Orthorhombic Nb3W5 from first principles

The starting structure is that of W (Pm-3n), with 3/8 of the W replaced by Nb in one ordered arrangement.

The geometry is from r2SCAN (500 eV cutoff) under symmetry constraints. Values from the hybrid HSE06 follow a separate relaxation.

Computing times, on virtual CPUs of a shared AMD EPYC server
Method | k-points | One run
r2SCAN | 8×8×8 | 3.3 min on 1 CPU
r2SCAN+SOC | 8×8×8 | 4.5 min on 6 CPUs
HSE06 | 7×7×7 | 3.1 min on 8 CPUs
One run is the wall time to compute the 8-atom cell from scratch, at fixed geometry with those k-points, plus any analysis of its bands, orbitals and charges, which differs between methods.

The resistivity is only the part that phonons cause in a perfect, ordered crystal, by the Boltzmann equation with harmonic phonons and no thermal expansion. In tests, half of 74 compounds measured 1.1 to 2 times r2SCAN's value, or 1.2 to 2.1 times PBEsol's, in part from their defects. A quarter measured more, carbides often several times as much, and a few about a third less than was computed. Spin-orbit coupling is left out, and can matter with W: in tests with Ta, W, Re, Ir and Pt, leaving it out put the resistivity 4 to 36% low. With a mean free path under about 3 nm a real metal's resistivity begins to saturate. That is left out, and may be why PBEsol puts titanium's and vanadium's about 25% high. Vanadium's is 60% high in r2SCAN, which makes its coupling too strong. The mean over directions is the inverse of the mean conductivity, and is near a polycrystal's value. HSE06 tends to make a metal's bands too wide and its moments too large, so a GGA is often nearer to measurement.

data_Nb3W5
_symmetry_space_group_name_H-M 'Pmm2'
_symmetry_Int_Tables_number 25
_cell_length_a 5.094
_cell_length_b 5.152
_cell_length_c 5.139
_cell_angle_alpha 90
_cell_angle_beta 90
_cell_angle_gamma 90
loop_
_atom_site_label
_atom_site_fract_x
_atom_site_fract_y
_atom_site_fract_z
Nb1 0 0.5 0.7509
Nb2 0.2511 0 0.5027
W1 0 0.5 0.2484
W2 0.5 0.2504 0.9976
W3 0 0 0.0058
W4 0.5 0.5 0.4943

Method | Formation energy (eV/atom) | Volume per atom (Å³) | Resistivity from phonons at 300 K (mean over directions), in μΩ cm
r2SCAN | 0.078 | 16.86 | 47.3
HSE06 | 0.087 | 16.72 | n/a

It has no band gap in r2SCAN, and the states at the Fermi level are mainly W d and Nb d. It has none in HSE06 either.

At 0 K, r2SCAN finds no imaginary vibration in a supercell of 64 atoms. In r2SCAN it is unstable against its elements.